Relaxed structures: V3GaC

Hydrostatic pressure was applied to V3GaC. The atoms and the lattice relaxed at each pressure.

V3GaC (Cmcm), relaxed in PBEsol (GPAW):
{"group": "Cmcm", "cell": {"a": 2.962, "b": 10.128, "c": 7.939}, "sites": [["C", "4a", 0, 0, 0], ["Ga", "4c", 0, 0.2536, 0.25], ["V", "4c", 0, 0.0388, 0.75], ["V", "8f", 0, 0.3719, 0.5399]]}

V3GaC (Cmcm), at 1.5 GPa, relaxed in r2SCAN (VASP):
{"group": "Cmcm", "cell": {"a": 2.969, "b": 10.133, "c": 7.927}, "sites": [["C", "4a", 0, 0, 0], ["Ga", "4c", 0, 0.2546, 0.25], ["V", "4c", 0, 0.0399, 0.75], ["V", "8f", 0, 0.371, 0.5415]]}

V3GaC (Cmcm), at 1.5 GPa, relaxed in PBEsol (GPAW):
{"group": "Cmcm", "cell": {"a": 2.956, "b": 10.091, "c": 7.924}, "sites": [["C", "4a", 0, 0, 0], ["Ga", "4c", 0, 0.2535, 0.25], ["V", "4c", 0, 0.039, 0.75], ["V", "8f", 0, 0.3715, 0.54]]}

V3GaC (Cmcm), at 3 GPa, relaxed in r2SCAN (VASP):
{"group": "Cmcm", "cell": {"a": 2.964, "b": 10.096, "c": 7.912}, "sites": [["C", "4a", 0, 0, 0], ["Ga", "4c", 0, 0.2545, 0.25], ["V", "4c", 0, 0.0401, 0.75], ["V", "8f", 0, 0.3706, 0.5415]]}

V3GaC (Cmcm), at 3 GPa, relaxed in PBEsol (GPAW):
{"group": "Cmcm", "cell": {"a": 2.95, "b": 10.056, "c": 7.909}, "sites": [["C", "4a", 0, 0, 0], ["Ga", "4c", 0, 0.2534, 0.25], ["V", "4c", 0, 0.0392, 0.75], ["V", "8f", 0, 0.3711, 0.54]]}

V3GaC (Cmcm), at 6 GPa, relaxed in r2SCAN (VASP):
{"group": "Cmcm", "cell": {"a": 2.953, "b": 10.027, "c": 7.884}, "sites": [["C", "4a", 0, 0, 0], ["Ga", "4c", 0, 0.2542, 0.25], ["V", "4c", 0, 0.0404, 0.75], ["V", "8f", 0, 0.3698, 0.5416]]}

V3GaC (Cmcm), at 6 GPa, relaxed in PBEsol (GPAW):
{"group": "Cmcm", "cell": {"a": 2.939, "b": 9.989, "c": 7.881}, "sites": [["C", "4a", 0, 0, 0], ["Ga", "4c", 0, 0.2532, 0.25], ["V", "4c", 0, 0.0395, 0.75], ["V", "8f", 0, 0.3704, 0.5401]]}

V3GaC (Cmcm), at 6 GPa, relaxed in TM (VASP):
{"group": "Cmcm", "cell": {"a": 2.929, "b": 10.021, "c": 7.927}, "sites": [["C", "4a", 0, 0, 0], ["Ga", "4c", 0, 0.2516, 0.25], ["V", "4c", 0, 0.0389, 0.75], ["V", "8f", 0, 0.3694, 0.5371]]}
